Relaxed structures: SnPtS4

In a sheet of SnPtS4, a fraction x of the S atoms was replaced by Se. Every composition used one cell of 12 atoms with 8 of these sites, and the atoms and the in-plane lattice relaxed.

A sheet of SnPtSeS3, relaxed in PBEsol (GPAW):
12
Lattice="6.2621 3.6274 0 -6.2621 3.6274 0 0 0 15.867" pbc="T T F"
Se -1.175 5.441 6.36
S -1.182 1.814 6.554
S -4.041 3.633 6.667
S 2.221 3.622 6.667
Sn 0 0 7.933
Pt -3.131 1.814 7.933
Pt 3.131 1.814 7.933
Sn 0 3.627 7.933
S -2.221 3.633 9.2
S 4.041 3.622 9.2
S 1.182 5.441 9.313
Se 1.175 1.814 9.507

A sheet of SnPtSe3S, relaxed in PBEsol (GPAW):
12
Lattice="6.4016 3.7072 0 -6.4016 3.7072 0 0 0 15.9466" pbc="T T F"
Se -1.207 1.863 6.447
Se -1.207 5.552 6.447
Se 2.26 3.707 6.559
S -4.118 3.707 6.768
Sn 0 0 7.973
Pt -3.201 1.854 7.973
Pt 3.201 1.854 7.973
Sn 0 3.707 7.973
S 4.118 3.707 9.178
Se -2.26 3.707 9.388
Se 1.207 1.863 9.5
Se 1.207 5.552 9.5
